Monoclinic TiWCoAl6 from first principles

TiWCoAl6 was built from TaWCoAl6 (P2; itself made from WAl2 by substitution) by replacing Ta by Ti.

Structure relaxed by r2SCAN in the program VASP. Also run on that structure: vdW-DF2 (VASP). Relaxed separately: PBEsol (VASP) and the machine-learned potential PET-OMat-S.

Computing times, on virtual CPUs of a shared Intel Xeon server
Method | k-points | One run
r2SCAN (VASP) | 8×5×8 | not given
r2SCAN (GPAW) | 8×5×8 | 3.9 min on 8 CPUs
PBEsol (VASP) | 8×5×8 | not given
vdW-DF2 (VASP) | 8×5×8 | not given
PET-OMat-S | n/a | under 1 s on 1 CPU
One run is the wall time to compute the 9-atom cell from scratch, at fixed geometry with those k-points, plus any analysis of its bands, orbitals and charges, which differs between methods.

A machine-learned potential finds that this structure, once disturbed, distorts and gains at least 30 meV per atom. The properties listed below are for a state with no moment on Co. vdW-DF2 is the second nonlocal van der Waals functional, made for molecules. The density of states is a broadened average over interpolated bands, and can be 20% or more from the value at the Fermi level itself.

The crystal is monoclinic (P2). Its primitive cell in fractional coordinates:
a, b, c = 4.799, 6.7, 4.754 Å; α, β, γ = 90°, 119.69°, 90°
Al 0.8477 0.5149 0.1761
Al 0.6485 0.836 0.8278
Al 0.1522 0.1509 0.3328
Al 0.1523 0.5149 0.8239
Al 0.3515 0.836 0.1722
Al 0.8478 0.1509 0.6672
Co 0 0.8341 0.5
Ti 0.5 0.4818 0.5
W 0.5 0.1806 0

At 0 K, PET-OMat-S finds it unstable, with imaginary vibration at the zone centre (down to 86i cm⁻¹).

Formation energy (eV/atom): r2SCAN gives −0.154, PBEsol gives −0.162, PET-OMat-S gives −0.177
Volume per atom (Å³): r2SCAN gives 14.75, PBEsol gives 14.72, PET-OMat-S gives 15.04
Density of states at E_F (states/eV per atom): r2SCAN gives 0.55, PBEsol gives 0.65, vdW-DF2 gives 0.64

It has no band gap in r2SCAN, and the states at the Fermi level are mainly Ti d and Co d.